Relaxed structures: SnGeSi

In SnGeSi, every Ge atom was replaced by C or Pb. Each began in the structure of SnGeSi, and the atoms and the lattice relaxed within its symmetry.

SnPbSi (Cm), held on the lattice of SnGeSi, relaxed in PBE (GPAW):
{"group": "Cm", "cell": {"a": 13.927, "b": 4.208, "c": 5.961, "beta": 115.21}, "sites": [["Pb", "2a", 0.164, 0, 0.9379], ["Pb", "2a", 0.3232, 0.5, 0.5569], ["Si", "2a", 0.0121, 0.5, 0.2548], ["Si", "2a", 0.1524, 0.5, 0.1645], ["Sn", "2a", 0.0017, 0, 0.4689], ["Sn", "2a", 0.3466, 0, 0.867]]}
